Relaxed structures: LiZnAs

Hydrostatic pressure was applied to LiZnAs. The atoms and the lattice relaxed at each pressure.

LiZnAs (F-43m), relaxed in PBEsol+D3(BJ) (SIESTA):
{"group": "F-43m", "cell": {"a": 5.805}, "sites": [["As", "4c", 0.25, 0.25, 0.25], ["Li", "4a", 0, 0, 0], ["Zn", "4b", 0, 0, 0.5]]}

LiZnAs (F-43m), at 1.5 GPa, relaxed in r2SCAN (VASP):
{"group": "F-43m", "cell": {"a": 5.859}, "sites": [["As", "4c", 0.25, 0.25, 0.25], ["Li", "4a", 0, 0, 0], ["Zn", "4b", 0, 0, 0.5]]}

LiZnAs (F-43m), at 1.5 GPa, relaxed in PBEsol (Quantum ESPRESSO):
{"group": "F-43m", "cell": {"a": 5.83}, "sites": [["As", "4c", 0.25, 0.25, 0.25], ["Li", "4a", 0, 0, 0], ["Zn", "4b", 0, 0, 0.5]]}

LiZnAs (F-43m), at 1.5 GPa, relaxed in LDA (GPAW):
{"group": "F-43m", "cell": {"a": 5.762}, "sites": [["As", "4c", 0.25, 0.25, 0.25], ["Li", "4a", 0, 0, 0], ["Zn", "4b", 0, 0, 0.5]]}

LiZnAs (F-43m), at 1.5 GPa, relaxed in PBEsol+D3(BJ) (SIESTA):
{"group": "F-43m", "cell": {"a": 5.767}, "sites": [["As", "4c", 0.25, 0.25, 0.25], ["Li", "4a", 0, 0, 0], ["Zn", "4b", 0, 0, 0.5]]}

LiZnAs (F-43m), at 3 GPa, relaxed in r2SCAN (VASP):
{"group": "F-43m", "cell": {"a": 5.818}, "sites": [["As", "4c", 0.25, 0.25, 0.25], ["Li", "4a", 0, 0, 0], ["Zn", "4b", 0, 0, 0.5]]}

LiZnAs (F-43m), at 3 GPa, relaxed in PBEsol (Quantum ESPRESSO):
{"group": "F-43m", "cell": {"a": 5.79}, "sites": [["As", "4c", 0.25, 0.25, 0.25], ["Li", "4a", 0, 0, 0], ["Zn", "4b", 0, 0, 0.5]]}

LiZnAs (F-43m), at 3 GPa, relaxed in LDA (GPAW):
{"group": "F-43m", "cell": {"a": 5.724}, "sites": [["As", "4c", 0.25, 0.25, 0.25], ["Li", "4a", 0, 0, 0], ["Zn", "4b", 0, 0, 0.5]]}

LiZnAs (F-43m), at 3 GPa, relaxed in PBEsol+D3(BJ) (SIESTA):
{"group": "F-43m", "cell": {"a": 5.731}, "sites": [["As", "4c", 0.25, 0.25, 0.25], ["Li", "4a", 0, 0, 0], ["Zn", "4b", 0, 0, 0.5]]}

LiZnAs (F-43m), at 4.5 GPa, relaxed in r2SCAN (VASP):
{"group": "F-43m", "cell": {"a": 5.779}, "sites": [["As", "4c", 0.25, 0.25, 0.25], ["Li", "4a", 0, 0, 0], ["Zn", "4b", 0, 0, 0.5]]}

LiZnAs (F-43m), at 4.5 GPa, relaxed in PBEsol (Quantum ESPRESSO):
{"group": "F-43m", "cell": {"a": 5.752}, "sites": [["As", "4c", 0.25, 0.25, 0.25], ["Li", "4a", 0, 0, 0], ["Zn", "4b", 0, 0, 0.5]]}

LiZnAs (F-43m), at 4.5 GPa, relaxed in LDA (GPAW):
{"group": "F-43m", "cell": {"a": 5.69}, "sites": [["As", "4c", 0.25, 0.25, 0.25], ["Li", "4a", 0, 0, 0], ["Zn", "4b", 0, 0, 0.5]]}

LiZnAs (F-43m), at 4.5 GPa, relaxed in PBEsol+D3(BJ) (SIESTA):
{"group": "F-43m", "cell": {"a": 5.697}, "sites": [["As", "4c", 0.25, 0.25, 0.25], ["Li", "4a", 0, 0, 0], ["Zn", "4b", 0, 0, 0.5]]}

LiZnAs (F-43m), at 6 GPa, relaxed in r2SCAN (VASP):
{"group": "F-43m", "cell": {"a": 5.745}, "sites": [["As", "4c", 0.25, 0.25, 0.25], ["Li", "4a", 0, 0, 0], ["Zn", "4b", 0, 0, 0.5]]}

LiZnAs (F-43m), at 6 GPa, relaxed in PBEsol (Quantum ESPRESSO):
{"group": "F-43m", "cell": {"a": 5.718}, "sites": [["As", "4c", 0.25, 0.25, 0.25], ["Li", "4a", 0, 0, 0], ["Zn", "4b", 0, 0, 0.5]]}

LiZnAs (F-43m), at 6 GPa, relaxed in LDA (GPAW):
{"group": "F-43m", "cell": {"a": 5.658}, "sites": [["As", "4c", 0.25, 0.25, 0.25], ["Li", "4a", 0, 0, 0], ["Zn", "4b", 0, 0, 0.5]]}

LiZnAs (F-43m), at 6 GPa, relaxed in PBEsol+D3(BJ) (SIESTA):
{"group": "F-43m", "cell": {"a": 5.667}, "sites": [["As", "4c", 0.25, 0.25, 0.25], ["Li", "4a", 0, 0, 0], ["Zn", "4b", 0, 0, 0.5]]}
